Relaxed structures: Hf3Nb5N8

In Hf3Nb5N8, one N atom in 16 (site 2 of 4) was replaced by C, O or As. All runs used one cell of 32 atoms, in which the atoms and the lattice relaxed.

C substituting for N (site 2 of 4) in Hf3Nb5N8 (Pmm2), 1 in 16, relaxed in PBEsol:
32
Lattice="-6.0459 0 0 3.0229 -0.0034 5.2442 0 10.9186 -0.0072" pbc="T T T"
Hf -4.534 2.732 0.863
Hf -1.511 2.732 0.863
Hf -4.535 8.193 0.871
Hf -1.511 8.193 0.871
Nb 0 10.904 1.736
Nb -3.023 0.003 1.752
Hf -3.023 5.465 1.756
Hf 0 5.458 1.757
N -4.526 1.348 2.625
N -1.52 1.348 2.625
N -1.511 4.085 2.647
N 1.511 4.085 2.647
N -1.511 9.572 2.627
N 1.511 9.572 2.627
N -1.508 6.826 2.655
N 1.508 6.826 2.655
Nb -3.023 2.737 3.488
Nb 0 2.726 3.488
Nb -3.023 8.195 3.508
Nb 0 8.175 3.497
Nb -1.511 5.456 4.366
Nb 1.511 5.456 4.366
Nb -1.511 10.908 4.35
Nb 1.511 10.908 4.35
N -3.023 1.344 5.23
N 0 1.338 5.24
N -3.023 4.098 5.213
N 0 4.097 5.212
N -3.023 6.798 5.218
N 0 6.808 5.212
C -3.023 9.586 5.219
N 0 9.579 5.229

O substituting for N (site 2 of 4) in Hf3Nb5N8 (Pmm2), 1 in 16, relaxed in PBEsol:
32
Lattice="-6.0254 0 0 3.0127 0.0005 5.2241 0 10.9817 0.001" pbc="T T T"
O 0 9.627 0.006
Hf -4.521 2.758 0.867
Hf -1.504 2.758 0.867
Hf -4.504 8.199 0.871
Hf -1.521 8.199 0.871
Nb -3.013 0 1.743
Nb 0 0.025 1.77
Hf -3.013 5.477 1.756
Hf 0 5.486 1.753
N -1.504 1.359 2.627
N 1.504 1.359 2.627
N -1.506 4.112 2.641
N 1.506 4.112 2.641
N -1.506 6.865 2.636
N 1.506 6.865 2.636
N -1.506 9.636 2.623
N 1.506 9.636 2.623
Nb -3.013 8.206 3.447
Nb -3.013 2.762 3.483
Nb 0 2.767 3.48
Nb 0 8.231 3.472
Nb -1.488 0.024 4.338
Nb 1.488 0.024 4.338
Nb -1.508 5.487 4.356
Nb 1.508 5.487 4.356
N -3.013 1.332 5.217
N 0 1.351 5.212
N -3.013 4.129 5.2
N 0 4.127 5.2
N 0 6.849 5.199
N -3.013 6.862 5.197
N 0 9.643 5.217

As substituting for N (site 2 of 4) in Hf3Nb5N8 (Pmm2), 1 in 16, relaxed in PBEsol:
32
Lattice="-6.1134 0 0 3.0567 -0.0069 5.3016 0 11.0959 -0.0147" pbc="T T T"
N -3.057 1.421 0.031
Hf -4.589 2.8 0.872
Hf -1.525 2.8 0.872
Hf -4.511 8.188 0.929
Hf -1.602 8.188 0.929
Hf -3.057 5.497 1.779
Hf 0 5.514 1.777
Nb -3.057 11.084 1.751
Nb 0 0.112 1.864
N -4.55 1.418 2.632
N -1.563 1.418 2.632
N -1.518 9.737 2.643
N 1.518 9.737 2.643
N -1.531 4.15 2.678
N 1.531 4.15 2.678
N -1.492 6.878 2.692
N 1.492 6.878 2.692
Nb -3.057 8.176 3.436
Nb -3.057 2.806 3.535
Nb 0 2.811 3.528
Nb 0 8.324 3.525
Nb -1.433 0.125 4.353
Nb 1.433 0.125 4.353
Nb -1.533 5.511 4.419
Nb 1.533 5.511 4.419
N 0 6.866 5.237
As -3.057 9.739 5.249
N -3.057 1.437 5.28
N -3.057 4.157 5.27
N 0 4.162 5.274
N -3.057 6.84 5.27
N 0 9.749 5.273
